Relaxed structures: CoCu

The amount of Ni in CoCu was varied, by putting it in place of one Co atom (site 5 of 7) in cells of 42 and 14 atoms. In each cell the atoms and the lattice relaxed.

CoCu (P3m1), spin-polarized, relaxed in r2SCAN:
{"group": "P3m1", "cell": {"a": 2.484, "c": 29.146}, "sites": [["Co", "1a", 0, 0, 0.2496], ["Co", "1a", 0, 0, 0.3951], ["Co", "1a", 0, 0, 0.5402], ["Co", "1a", 0, 0, 0.6774], ["Co", "1a", 0, 0, 0.8227], ["Co", "1c", "2/3", "1/3", 0.6087], ["Co", "1c", "2/3", "1/3", 0.8891], ["Cu", "1a", 0, 0, 0.1052], ["Cu", "1a", 0, 0, 0.9616], ["Cu", "1c", "2/3", "1/3", 0.0334], ["Cu", "1c", "2/3", "1/3", 0.1772], ["Cu", "1c", "2/3", "1/3", 0.3223], ["Cu", "1c", "2/3", "1/3", 0.4677], ["Cu", "1c", "2/3", "1/3", 0.75]]}

Ni substituting for Co (site 5 of 7) in CoCu (P3m1), 4.76% Ni, spin-polarized, relaxed in PBEsol:
{"group": "P31m", "cell": {"a": 4.283, "c": 28.7}, "sites": [["Co", "1a", 0, 0, 0.2513], ["Co", "1a", 0, 0, 0.3959], ["Co", "1a", 0, 0, 0.5401], ["Co", "1a", 0, 0, 0.8212], ["Co", "2b", "1/3", "2/3", 0.2513], ["Co", "2b", "1/3", "2/3", 0.3958], ["Co", "2b", "1/3", "2/3", 0.5409], ["Co", "2b", "1/3", "2/3", 0.6757], ["Co", "2b", "1/3", "2/3", 0.8212], ["Co", "3c", 0, 0.6666, 0.6081], ["Co", "3c", 0, 0.6666, 0.8877], ["Cu", "1a", 0, 0, 0.1063], ["Cu", "1a", 0, 0, 0.9604], ["Cu", "2b", "1/3", "2/3", 0.1063], ["Cu", "2b", "1/3", "2/3", 0.9604], ["Cu", "3c", 0, 0.6663, 0.468], ["Cu", "3c", 0, 0.6666, 0.7484], ["Cu", "3c", 0, 0.6667, 0.0333], ["Cu", "3c", 0, 0.6667, 0.1792], ["Cu", "3c", 0, 0.6667, 0.3236], ["Ni", "1a", 0, 0, 0.6768]]}

Ni substituting for Co (site 5 of 7) in CoCu (P3m1), 4.76% Ni, spin-polarized, relaxed in r2SCAN:
{"group": "P31m", "cell": {"a": 4.308, "c": 29.064}, "sites": [["Co", "1a", 0, 0, 0.1778], ["Co", "1a", 0, 0, 0.4605], ["Co", "1a", 0, 0, 0.6044], ["Co", "1a", 0, 0, 0.7501], ["Co", "2b", "1/3", "2/3", 0.1779], ["Co", "2b", "1/3", "2/3", 0.3234], ["Co", "2b", "1/3", "2/3", 0.4585], ["Co", "2b", "1/3", "2/3", 0.6045], ["Co", "2b", "1/3", "2/3", 0.7501], ["Co", "3c", 0, 0.3331, 0.3914], ["Co", "3c", 0, 0.3332, 0.1114], ["Cu", "1a", 0, 0, 0.0388], ["Cu", "1a", 0, 0, 0.8947], ["Cu", "2b", "1/3", "2/3", 0.0388], ["Cu", "2b", "1/3", "2/3", 0.8947], ["Cu", "3c", 0, 0.3333, 0.8226], ["Cu", "3c", 0, 0.3333, 0.6773], ["Cu", "3c", 0, 0.3333, 0.2506], ["Cu", "3c", 0, 0.3334, 0.9668], ["Cu", "3c", 0, 0.3344, 0.5318], ["Ni", "1a", 0, 0, 0.3221]]}

Ni substituting for Co (site 5 of 7) in CoCu (P3m1), 14.3% Ni, spin-polarized, relaxed in PBEsol:
14
Lattice="2.474 0 0 -1.237 2.1425 0 0 0 28.699" pbc="T T T"
Cu 0 1.428 0.956
Cu 1.237 0.714 3.047
Cu 0 1.428 5.141
Co 1.237 0.714 7.209
Cu 0 1.428 9.282
Co 1.237 0.714 11.356
Cu 0 1.428 13.428
Co 1.237 0.714 15.517
Co 0 1.428 17.442
Ni 1.237 0.714 19.418
Cu 0 1.428 21.484
Co 1.237 0.714 23.57
Co 0 1.428 25.479
Cu 1.237 0.714 27.564

Ni substituting for Co (site 5 of 7) in CoCu (P3m1), 14.3% Ni, spin-polarized, relaxed in r2SCAN:
14
Lattice="2.485 0 0 -1.2425 2.1521 0 0 0 29.068" pbc="T T T"
Cu 0 1.435 0.961
Cu 1.243 0.717 3.053
Cu 0 1.435 5.154
Co 1.243 0.717 7.263
Cu 0 1.435 9.383
Co 1.243 0.717 11.503
Cu 0 1.435 13.619
Co 1.243 0.717 15.737
Co 0 1.435 17.683
Ni 1.243 0.717 19.689
Cu 0 1.435 21.779
Co 1.243 0.717 23.894
Co 0 1.435 25.823
Cu 1.243 0.717 27.935
